Relaxed structures: AsS2

A uniaxial stress strained AsS2 along [010]. Positive strain is tensile. The atoms and the rest of the lattice relaxed, so that the only stress is the imposed one.

AsS2 (C2/m), unstable to distortion according to a learned potential, relaxed in HSE06+D3 (VASP):
{"group": "C2/m", "cell": {"a": 12.305, "b": 3.673, "c": 6.825, "beta": 114.18}, "sites": [["As", "4i", 0.1714, 0, 0.7702], ["S", "4i", 0.0119, 0.5, 0.6577], ["S", "4i", 0.1666, 0, 0.0914]]}

AsS2 (C2/m), unstable to distortion according to a learned potential, relaxed in rev-vdW-DF2 (VASP):
{"group": "C2/m", "cell": {"a": 11.786, "b": 3.71, "c": 6.789, "beta": 112.43}, "sites": [["As", "4i", 0.1713, 0, 0.7689], ["S", "4i", 0.0026, 0.5, 0.6555], ["S", "4i", 0.1608, 0, 0.0958]]}

AsS2 (C2/m), unstable to distortion according to a learned potential, relaxed in r2SCAN+D3(BJ) (VASP):
{"group": "C2/m", "cell": {"a": 11.931, "b": 3.683, "c": 6.755, "beta": 112.42}, "sites": [["As", "4i", 0.1731, 0, 0.7695], ["S", "4i", 0.0083, 0.5, 0.6574], ["S", "4i", 0.1618, 0, 0.0915]]}

AsS2 (C2/m), unstable to distortion according to a learned potential, relaxed in optPBE-vdW (VASP):
{"group": "C2/m", "cell": {"a": 12.274, "b": 3.765, "c": 6.88, "beta": 113.0}, "sites": [["As", "4i", 0.1711, 0, 0.7716], ["S", "4i", 0.0073, 0.5, 0.657], ["S", "4i", 0.1643, 0, 0.097]]}

AsS2 (C2/m), -1% uniaxial strain along [010], relaxed in HSE06+D3 (VASP):
{"group": "C2/m", "cell": {"a": 12.309, "b": 3.636, "c": 6.838, "beta": 113.99}, "sites": [["As", "4i", 0.172, 0, 0.7699], ["S", "4i", 0.0118, 0.5, 0.6573], ["S", "4i", 0.1656, 0, 0.0895]]}

AsS2 (C2/m), -1% uniaxial strain along [010], relaxed in rev-vdW-DF2 (VASP):
{"group": "C2/m", "cell": {"a": 11.808, "b": 3.673, "c": 6.801, "beta": 112.19}, "sites": [["As", "4i", 0.1722, 0, 0.7686], ["S", "4i", 0.003, 0.5, 0.6555], ["S", "4i", 0.1598, 0, 0.0937]]}

AsS2 (C2/m), -1% uniaxial strain along [010], relaxed in r2SCAN+D3(BJ) (VASP):
{"group": "C2/m", "cell": {"a": 11.944, "b": 3.646, "c": 6.765, "beta": 112.19}, "sites": [["As", "4i", 0.1739, 0, 0.7691], ["S", "4i", 0.0085, 0.5, 0.6572], ["S", "4i", 0.1609, 0, 0.0896]]}

AsS2 (C2/m), -1% uniaxial strain along [010], relaxed in optPBE-vdW (VASP):
{"group": "C2/m", "cell": {"a": 12.281, "b": 3.727, "c": 6.905, "beta": 112.87}, "sites": [["As", "4i", 0.1718, 0, 0.7714], ["S", "4i", 0.0072, 0.5, 0.6564], ["S", "4i", 0.1632, 0, 0.0946]]}

AsS2 (C2/m), +1% uniaxial strain along [010], relaxed in HSE06+D3 (VASP):
{"group": "C2/m", "cell": {"a": 12.306, "b": 3.71, "c": 6.797, "beta": 114.3}, "sites": [["As", "4i", 0.1707, 0, 0.7703], ["S", "4i", 0.0121, 0.5, 0.6585], ["S", "4i", 0.1678, 0, 0.0941]]}

AsS2 (C2/m), +1% uniaxial strain along [010], relaxed in r2SCAN+D3(BJ) (VASP):
{"group": "C2/m", "cell": {"a": 11.915, "b": 3.719, "c": 6.74, "beta": 112.59}, "sites": [["As", "4i", 0.1724, 0, 0.7698], ["S", "4i", 0.0082, 0.5, 0.6578], ["S", "4i", 0.1627, 0, 0.0935]]}

AsS2 (C2/m), +1% uniaxial strain along [010], relaxed in optPBE-vdW (VASP):
{"group": "C2/m", "cell": {"a": 12.263, "b": 3.802, "c": 6.857, "beta": 113.12}, "sites": [["As", "4i", 0.1705, 0, 0.7718], ["S", "4i", 0.0074, 0.5, 0.6576], ["S", "4i", 0.1653, 0, 0.0993]]}

AsS2 (C2/m), +2% uniaxial strain along [010], relaxed in HSE06+D3 (VASP):
{"group": "C2/m", "cell": {"a": 12.309, "b": 3.747, "c": 6.786, "beta": 114.5}, "sites": [["As", "4i", 0.1701, 0, 0.7706], ["S", "4i", 0.0122, 0.5, 0.6589], ["S", "4i", 0.1688, 0, 0.0959]]}

AsS2 (C2/m), +2% uniaxial strain along [010], relaxed in rev-vdW-DF2 (VASP):
{"group": "C2/m", "cell": {"a": 11.742, "b": 3.784, "c": 6.759, "beta": 112.86}, "sites": [["As", "4i", 0.1696, 0, 0.7695], ["S", "4i", 0.0019, 0.5, 0.6558], ["S", "4i", 0.1628, 0, 0.1002]]}

AsS2 (C2/m), +2% uniaxial strain along [010], relaxed in r2SCAN+D3(BJ) (VASP):
{"group": "C2/m", "cell": {"a": 11.899, "b": 3.756, "c": 6.722, "beta": 112.78}, "sites": [["As", "4i", 0.1716, 0, 0.7701], ["S", "4i", 0.008, 0.5, 0.6581], ["S", "4i", 0.1637, 0, 0.0957]]}

AsS2 (C2/m), +2% uniaxial strain along [010], relaxed in optPBE-vdW (VASP):
{"group": "C2/m", "cell": {"a": 12.273, "b": 3.84, "c": 6.819, "beta": 113.2}, "sites": [["As", "4i", 0.1699, 0, 0.7718], ["S", "4i", 0.0078, 0.5, 0.6586], ["S", "4i", 0.1666, 0, 0.1023]]}

AsS2 (C2/m), +2% uniaxial strain along [010], other dimensions held, relaxed in HSE06+D3 (VASP):
{"group": "C2/m", "cell": {"a": 12.316, "b": 3.747, "c": 6.821, "beta": 114.18}, "sites": [["As", "4i", 0.1713, 0, 0.7714], ["S", "4i", 0.0131, 0.5, 0.6585], ["S", "4i", 0.1679, 0, 0.0934]]}

AsS2 (C2/m), +2% uniaxial strain along [010], other dimensions held, relaxed in rev-vdW-DF2 (VASP):
{"group": "C2/m", "cell": {"a": 11.786, "b": 3.784, "c": 6.789, "beta": 112.43}, "sites": [["As", "4i", 0.1712, 0, 0.7702], ["S", "4i", 0.0038, 0.5, 0.6562], ["S", "4i", 0.162, 0, 0.0976]]}

AsS2 (C2/m), +2% uniaxial strain along [010], other dimensions held, relaxed in r2SCAN+D3(BJ) (VASP):
{"group": "C2/m", "cell": {"a": 11.93, "b": 3.756, "c": 6.752, "beta": 112.4}, "sites": [["As", "4i", 0.1729, 0, 0.7708], ["S", "4i", 0.0094, 0.5, 0.658], ["S", "4i", 0.1629, 0, 0.0933]]}

AsS2 (C2/m), +2% uniaxial strain along [010], other dimensions held, relaxed in optPBE-vdW (VASP):
{"group": "C2/m", "cell": {"a": 12.272, "b": 3.84, "c": 6.882, "beta": 113.0}, "sites": [["As", "4i", 0.1711, 0, 0.773], ["S", "4i", 0.0084, 0.5, 0.6575], ["S", "4i", 0.1654, 0, 0.0986]]}
